Relaxed structures: InGa4N5

Biaxial strain was applied to InGa4N5 in the (0001) plane. Positive strain is tensile. Indices refer to the conventional cell of the ordered crystal (R3m). The atoms and the rest of the lattice relaxed, so that the only stress is the imposed one.

InGa4N5 (R3m), -3% biaxial strain in the (0001) plane, relaxed in LDA (VASP):
{"group": "R3m", "cell": {"a": 3.12, "c": 40.305}, "sites": [["Ga", "3a", 0, 0, 0.1994], ["Ga", "3a", 0, 0, 0.4042], ["Ga", "3a", 0, 0, 0.597], ["Ga", "3a", 0, 0, 0.8018], ["In", "3a", 0, 0, 0.0013], ["N", "3a", 0, 0, 0.0543], ["N", "3a", 0, 0, 0.247], ["N", "3a", 0, 0, 0.4518], ["N", "3a", 0, 0, 0.6439], ["N", "3a", 0, 0, 0.8494]]}

InGa4N5 (R3m), -1.5% biaxial strain in the (0001) plane, relaxed in LDA (VASP):
{"group": "R3m", "cell": {"a": 3.169, "c": 39.997}, "sites": [["Ga", "3a", 0, 0, 0.1992], ["Ga", "3a", 0, 0, 0.4039], ["Ga", "3a", 0, 0, 0.5968], ["Ga", "3a", 0, 0, 0.8016], ["In", "3a", 0, 0, 0.0009], ["N", "3a", 0, 0, 0.0545], ["N", "3a", 0, 0, 0.2473], ["N", "3a", 0, 0, 0.452], ["N", "3a", 0, 0, 0.6442], ["N", "3a", 0, 0, 0.8496]]}

InGa4N5 (R3m), +1.5% biaxial strain in the (0001) plane, relaxed in LDA (VASP):
{"group": "R3m", "cell": {"a": 3.265, "c": 39.411}, "sites": [["Ga", "3a", 0, 0, 0.1989], ["Ga", "3a", 0, 0, 0.4034], ["Ga", "3a", 0, 0, 0.5967], ["Ga", "3a", 0, 0, 0.8011], ["In", "3a", 0, 0, 0.9999], ["N", "3a", 0, 0, 0.1499], ["N", "3a", 0, 0, 0.3551], ["N", "3a", 0, 0, 0.5476], ["N", "3a", 0, 0, 0.7521], ["N", "3a", 0, 0, 0.9453]]}

InGa4N5 (R3m), +3% biaxial strain in the (0001) plane, relaxed in LDA (VASP):
{"group": "R3m", "cell": {"a": 3.313, "c": 39.141}, "sites": [["Ga", "3a", 0, 0, 0.1987], ["Ga", "3a", 0, 0, 0.4031], ["Ga", "3a", 0, 0, 0.5965], ["Ga", "3a", 0, 0, 0.8009], ["In", "3a", 0, 0, 0.9997], ["N", "3a", 0, 0, 0.0548], ["N", "3a", 0, 0, 0.2481], ["N", "3a", 0, 0, 0.4525], ["N", "3a", 0, 0, 0.6453], ["N", "3a", 0, 0, 0.8503]]}

InGa4N5 (R3m), +3% biaxial strain in the (0001) plane, other dimensions held, relaxed in LDA (VASP):
{"group": "R3m", "cell": {"a": 3.313, "c": 39.699}, "sites": [["Ga", "3a", 0, 0, 0.1989], ["Ga", "3a", 0, 0, 0.4033], ["Ga", "3a", 0, 0, 0.5967], ["Ga", "3a", 0, 0, 0.8011], ["In", "3a", 0, 0, 0.9999], ["N", "3a", 0, 0, 0.0547], ["N", "3a", 0, 0, 0.2479], ["N", "3a", 0, 0, 0.4524], ["N", "3a", 0, 0, 0.6451], ["N", "3a", 0, 0, 0.8501]]}
